PtAuSn3Ge5 (P1)

PtAuSn3Ge5 was modelled from PtAuSn8 (C222; itself made from AuSn4 by substitution) by replacing 62.5% of the Sn by Ge in an ordered pattern.

How was it computed?
The geometry is from PBEsol (VASP, 500 eV cutoff). Values from the machine-learned potential PET-OMat-S follow a separate relaxation.

Computing times, on virtual CPUs of a shared server
Method | k-points | One run
PBEsol (VASP) | 5×5×5 | 3 min on 4 CPUs
SCAN (VASP) | 5×5×5 | 2.8 min on 6 CPUs
PET-OMat-S | n/a | under 1 s on 1 CPU
One run is the wall time to compute the 10-atom cell from scratch, at fixed geometry with those k-points, plus any analysis of its bands, orbitals and charges, which differs between methods.

The density of states is a broadened average over interpolated bands, and can be 20% or more from the value at the Fermi level itself.

Where are the atoms?
The crystal is triclinic (P1). Its primitive cell in POSCAR format:
PtAuSn3Ge5
1.0
3.113 -5.4164 0.0293
3.0542 5.3833 -0.0463
-0.0168 -0.0417 6.1018
Sn Ge Pt Au
3 5 1 1
Direct
0.4868 0.188 0.834
0.7018 0.9888 0.3618
0.1971 0.4866 0.1629
0.5442 0.7675 0.8349
0.9655 0.7007 0.635
0.7687 0.5304 0.1631
0.2707 0.0381 0.3473
0.0644 0.3223 0.6718
0.5042 0.4959 0.498
0.9966 0.9817 0.9911

What does the calculation predict?
Property | PBEsol | PET-OMat-S
Formation energy (eV/atom) | −0.103 | −0.062
Volume per atom (Å³) | 20.32 | 21.47
Bulk modulus (GPa) | n/a | 61
Density of states within 0.4 eV of E_F (states/eV per atom) | 0.38 | n/a

It has no band gap in PBEsol.

What is known of its stability?
At 0 K, PET-OMat-S finds no imaginary vibration in a supercell of 80 atoms. Its PBEsol energy of mixing from PtAuSn8 and PtAuGe8 in the C222 structure is +8 meV/atom.